Zr2MnTi3Nb3Au3 (Cmm2)

This crystal was derived from HfTiNbAu (P4mm) by replacing Hf by Mn, then replacing 66.7% of the Mn by Zr in an ordered pattern.

Method
The DFT code relaxed the cell in r2SCAN, with the DFT code's soft PAW datasets, plane waves to 500 eV, Gaussian smearing of 0.1 eV. A copy was also relaxed with PBEsol and the machine-learned potential PET-OMat-S.

Computing times, on virtual CPUs of a shared Intel Xeon server
Method | k-points | One run
r2SCAN | 7×5×7 | 4.3 min on 6 CPUs
PBEsol | 7×5×7 | 2.3 min on 4 CPUs
PET-OMat-S | n/a | under 1 s on 1 CPU
One run is the wall time to compute the 12-atom cell from scratch, at fixed geometry with those k-points, plus any analysis of its bands, orbitals and charges, which differs between methods.

r2SCAN tends to overstate a metal's moments. The formation energy's elemental references include antiferromagnetic fcc Mn. Bulk Zr2MnTi3Nb3Au3 was computed with parallel spins. At its relaxed geometry under PBEsol, the lower of two antiparallel starts ends within 15 meV per magnetic atom, so the true order is left open. That test may not hold for r2SCAN, which finds much larger moments.

Structure
The crystal is orthorhombic, Cmm2 (No. 35), with a = 4.703 Å, b = 14.193 Å, c = 6.442 Å. Its sites are Ti 4e (0, 0.3331, 0.482), 2a (0, 0, 0.501); Nb 4e (0, 0.1657, 0.256), 2b (0, 1/2, 0.254); Zr 4e (0, 0.3375, 0.995); Mn 2a (0, 0, 0.017); Au 4e (0, 0.1655, 0.737), 2b (0, 1/2, 0.734).

Stability
At 0 K, r2SCAN finds no imaginary vibration at the zone centre. Its r2SCAN energy of mixing from MnTiNbAu and ZrTiNbAu in the P4mm structure is +32 meV/atom.

Properties
Property | r2SCAN | PBEsol | PET-OMat-S
Formation energy (eV/atom) | −0.239 | −0.212 | −0.213
Spin moment per atom (μB) | 0.20 | 0.12 | n/a
Volume per atom (Å³) | 17.92 | 17.16 | 17.87
Bulk modulus (GPa) | n/a | n/a | 121

It has no band gap in r2SCAN.